Relaxed structures: SnSi4

One point defect at a time was put into SnSi4: Sn vacancy (site 1 of 2); Sn interstitial; O interstitial. The perfect cell has 30 atoms. Its lattice was held, and the atoms relaxed.

SnSi4 (Cm), relaxed in PBE (VASP):
{"group": "Cm", "cell": {"a": 13.351, "b": 4.025, "c": 9.854, "beta": 119.37}, "sites": [["Si", "2a", 0.0088, 0, 0.503], ["Si", "2a", 0.0999, 0.5, 0.1564], ["Si", "2a", 0.118, 0.5, 0.9289], ["Si", "2a", 0.1876, 0, 0.301], ["Si", "2a", 0.1987, 0, 0.5495], ["Si", "2a", 0.2873, 0.5, 0.6928], ["Si", "2a", 0.3012, 0.5, 0.943], ["Si", "2a", 0.3998, 0, 0.0754], ["Sn", "2a", 0.0033, 0, 0.7621], ["Sn", "2a", 0.3955, 0, 0.3378]]}

A neutral Sn vacancy (site 1 of 2) in SnSi4 (Cm), 30-atom cell, spin-polarized, relaxed in PBE (VASP):
29
Lattice="6.6755 -6.0373 0.0084 6.6755 6.0373 0.0084 -4.8442 0 8.5807" pbc="T T T"
Si 9.02 -1.968 0.45
Si 9.02 1.968 0.45
Si 2.421 0 0.451
Si 4.833 0 0.594
Si 4.715 -3.978 0.659
Si 4.715 3.978 0.659
Sn 12.08 0 2.057
Sn 5.465 -1.966 2.154
Sn 5.465 1.966 2.154
Si 1.296 0 2.58
Si 8.072 -2.02 2.655
Si 8.072 2.02 2.655
Si 1.904 -1.941 3.858
Si 8.497 0 3.912
Si 1.904 1.941 3.858
Si 10.823 0 4.348
Si 4.175 -1.351 4.397
Si 4.175 1.351 4.397
Sn 4.831 -3.763 5.646
Sn 4.831 3.763 5.646
Si 0.765 -2.024 5.966
Si 0.765 2.024 5.966
Si 7.423 0 6.055
Si 1.298 0 7.184
Si 1.227 -4.011 7.264
Si 1.227 4.011 7.264
Si 3.635 0 7.724
Si 3.536 -4.008 7.923
Si 3.536 4.008 7.923

A neutral Sn interstitial in SnSi4 (Cm), 30-atom cell, relaxed in PBE (VASP):
31
Lattice="6.6755 -6.0373 0.0084 6.6755 6.0373 0.0084 -4.8442 0 8.5807" pbc="T T T"
Si 4.599 -4.056 0.526
Si 9.007 -2.028 0.458
Si 2.23 -0.03 0.481
Si 4.599 -0.001 0.526
Si 8.905 2.01 0.489
Si 4.676 4.009 0.549
Sn 5.45 -2.028 1.846
Sn 12.021 0.008 1.979
Sn 5.346 1.972 1.971
Si 7.988 -2.028 2.617
Si 1.184 -0.002 2.602
Si 7.86 1.982 2.61
Si 1.393 -2.028 3.797
Si 8.413 0.011 3.843
Si 1.738 1.969 3.835
Sn 3.918 -2.028 4.239
Si 10.722 -0.028 4.213
Si 4.046 2.009 4.204
Si 6.613 -2.028 4.791
Sn 4.689 4.009 5.674
Sn 4.814 -4.216 5.817
Sn 4.814 0.159 5.817
Si 0.593 -2.028 5.998
Si 7.45 0.072 6.042
Si 0.774 1.908 6.034
Si 1.174 -3.964 7.238
Si 1.174 -0.092 7.238
Si 1.166 4.009 7.189
Si 3.406 4.009 7.93
Si 3.414 -4.03 8.001
Si 3.414 -0.027 8.001

A neutral O interstitial in SnSi4 (Cm), 30-atom cell, relaxed in PBE (VASP):
31
Lattice="6.6755 -6.0373 0.0084 6.6755 6.0373 0.0084 -4.8442 0 8.5807" pbc="T T T"
Si 2.448 0.076 0.437
Si 9.014 -1.948 0.468
Si 9.014 2.056 0.463
Si 4.713 -3.986 0.578
Si 4.798 0.07 0.579
Si 4.706 4.1 0.636
Sn 5.429 -1.975 2.008
Sn 5.487 2.076 2.023
Sn 12.126 0.063 2.05
Si 1.344 -0.068 2.505
Si 7.965 -2.031 2.601
Si 8.022 2.011 2.622
Si 1.804 1.909 3.679
Si 1.834 -2.018 3.831
Si 8.462 -0.02 3.845
Si 4.14 -2.004 4.248
Si 10.757 -0.017 4.24
Si 4.092 1.988 4.208
Sn 4.775 -4.057 5.639
Sn 4.788 4.001 5.64
Sn 4.856 0.016 5.657
Si 0.681 1.709 5.726
Si 0.721 -2.027 5.936
Si 7.444 0.147 5.999
O 1.295 3.087 6.372
Si 1.231 -3.94 7.224
Si 1.227 -0.077 7.173
Si 1.324 4.37 7.4
Si 3.514 -3.967 7.916
Si 3.5 0.045 7.881
Si 3.601 4.136 7.962
